Relaxed structures: Zr2S3Se

In Zr2S3Se, every Zr atom was replaced by Ti or Hf. Each began in the structure of Zr2S3Se, and the atoms and the lattice relaxed within its symmetry.

Zr2S3Se (P3m1), relaxed in PBE+D3(BJ) (GPAW):
{"group": "P3m1", "cell": {"a": 3.654, "c": 11.569}, "sites": [["S", "1b", "1/3", "2/3", 0.6275], ["S", "1c", "2/3", "1/3", 0.3771], ["S", "1c", "2/3", "1/3", 0.8682], ["Se", "1b", "1/3", "2/3", 0.1341], ["Zr", "1a", 0, 0, 0.5024], ["Zr", "1a", 0, 0, 0.9908]]}

Ti2S3Se (P3m1), held on the lattice of Zr2S3Se, relaxed in PBE+D3(BJ) (GPAW):
{"group": "P3m1", "cell": {"a": 3.655, "c": 11.567}, "sites": [["S", "1b", "1/3", "2/3", 0.6161], ["S", "1c", "2/3", "1/3", 0.3888], ["S", "1c", "2/3", "1/3", 0.8809], ["Se", "1b", "1/3", "2/3", 0.1232], ["Ti", "1a", 0, 0, 0.5024], ["Ti", "1a", 0, 0, 0.9887]]}
